Computed properties of Ta5VSi2 (P-4m2)

Ta5VSi2 was built from V3Si (Pm-3n) by replacing 83.3% of the V by Ta in an ordered pattern.

Our DFT code relaxed the cell in r2SCAN, with our DFT code's soft PAW datasets, plane waves to 500 eV, Gaussian smearing of 0.1 eV. A copy was also relaxed with the machine-learned potential PET-OMat-S and MS1 (VASP).

Computing times, on virtual CPUs of a shared Intel Xeon server
Method | k-points | One run
r2SCAN (our DFT code) | 9×9×9 | 4.1 min on 1 CPU
MS1 (VASP) | 9×9×9 | not given
PET-OMat-S | n/a | under 1 s on 1 CPU
One run is the wall time to compute the 8-atom cell from scratch, at fixed geometry with those k-points, plus any analysis of its bands, orbitals and charges, which differs between methods.

MS1 is a meta-GGA “made simple”, with one fitted parameter. The density of states is a broadened average over interpolated bands, and can be 20% or more from the value at the Fermi level itself.

The crystal is tetragonal (P-4m2). Its primitive cell in fractional coordinates:
a, b, c = 4.978, 5.071, 5.071 Å; α, β, γ = 90°, 90°, 90°
Si 0.0006 0 0
Si 0.4994 0.5 0.5
V 0.25 0 0.5
Ta 0.75 0 0.5
Ta 0.4996 0.7495 0
Ta 0.4996 0.2505 0
Ta 0.0004 0.5 0.7505
Ta 0.0004 0.5 0.2495

Property | r2SCAN | PET-OMat-S | MS1
Formation energy (eV/atom) | −0.304 | −0.273 | −0.224
Volume per atom (Å³) | 16.00 | 16.28 | 15.81
Bulk modulus (GPa) | 205 | 189 | n/a
Density of states within 0.4 eV of E_F (states/eV per atom) | 0.95 | n/a | 0.96
Shear modulus (GPa) | 76 | 78 | n/a
Debye temperature from elasticity (K) | 319 | 324 | n/a

It has no band gap in r2SCAN, and the states at the Fermi level are mainly Ta d and V d.

At 0 K, PBEsol in our DFT code finds it unstable, with imaginary vibration at the zone centre (down to 26i cm⁻¹).